Relaxed structures: HfZr5N6

Films of HfZr5N6 with (010) faces were cut to different thicknesses. Each has the bulk's composition, and bare surfaces. Indices refer to the conventional cell of the ordered crystal (C2/m). On the cubic axes of the simpler crystal in which Zr and Hf aren't told apart, (010) is of the type {110}. The in-plane lattice was held at the bulk's, and all atoms relaxed.

HfZr5N6 (C2/m), relaxed in PBEsol (VASP):
{"group": "C2/m", "cell": {"a": 5.565, "b": 9.644, "c": 5.563, "beta": 109.46}, "sites": [["Hf", "2d", 0, 0.5, 0.5], ["N", "4i", 0.2457, 0.5, 0.2532], ["N", "8j", 0.246, 0.336, 0.7464], ["Zr", "2a", 0, 0, 0], ["Zr", "4g", 0, 0.3325, 0], ["Zr", "4h", 0, 0.167, 0.5]]}

The (010) surface of HfZr5N6 (C2/m), 4.8 Å film, relaxed in PBEsol (VASP):
12
Lattice="5.5633 0 0 -1.854 5.2471 0 0 0 16.2302" pbc="T T F"
Zr 0 0 6.63
N 3.697 1.295 6.583
Zr 1.855 2.624 6.63
N 0.012 3.952 6.583
Hf 2.782 0 8.115
N 0.944 1.3 8.115
Zr -0.927 2.624 8.115
N 2.765 3.947 8.115
Zr 0 0 9.6
N 3.697 1.295 9.647
Zr 1.855 2.624 9.6
N 0.012 3.952 9.647

The (010) surface of HfZr5N6 (C2/m), 9.6 Å film, relaxed in PBEsol (VASP):
24
Lattice="5.5633 0 0 -1.854 5.2471 0 0 0 21.051" pbc="T T F"
Zr 0 0 6.645
N 3.696 1.295 6.603
Zr 1.855 2.624 6.644
N 0.013 3.952 6.603
Hf 2.782 0 8.038
Zr -0.927 2.624 8.044
N 0.948 1.296 8.085
N 2.761 3.951 8.085
Zr 0 0 9.703
N 3.699 1.296 9.72
Zr 1.855 2.624 9.701
N 0.01 3.951 9.72
Zr 2.782 0 11.35
N 0.937 1.328 11.331
Zr -0.927 2.624 11.348
N 2.772 3.92 11.331
Zr 0 0 13.007
N 3.688 1.328 12.966
Hf 1.855 2.624 13.013
N 0.021 3.919 12.966
Zr 2.782 0 14.407
N 0.94 1.328 14.448
Zr -0.927 2.624 14.406
N 2.769 3.919 14.448

The (010) surface of HfZr5N6 (C2/m), 14.5 Å film, relaxed in PBEsol (VASP):
36
Lattice="5.5633 0 0 -1.854 5.2471 0 0 0 25.8718" pbc="T T F"
Zr 0 0 6.644
N 3.695 1.294 6.601
Zr 1.855 2.624 6.64
N 0.014 3.953 6.601
Hf 2.782 0 8.034
Zr -0.927 2.624 8.043
N 0.949 1.295 8.077
N 2.76 3.952 8.077
Zr 0 0 9.703
N 3.699 1.294 9.716
Zr 1.855 2.624 9.699
N 0.011 3.953 9.716
N 0.941 1.332 11.345
N 2.769 3.915 11.345
Zr 2.782 0 11.357
Zr -0.927 2.624 11.361
Zr 0 0 12.936
N 3.68 1.333 12.936
Hf 1.855 2.624 12.936
N 0.03 3.914 12.936
Zr 2.782 0 14.514
N 0.941 1.332 14.526
Zr -0.927 2.624 14.511
N 2.769 3.915 14.526
Zr 0 0 16.168
N 3.699 1.294 16.156
Zr 1.855 2.624 16.172
N 0.011 3.953 16.156
Hf 2.782 0 17.837
N 0.949 1.295 17.795
Zr -0.927 2.624 17.829
N 2.76 3.952 17.795
Zr 0 0 19.228
Zr 1.855 2.624 19.231
N 3.695 1.294 19.271
N 0.014 3.953 19.271
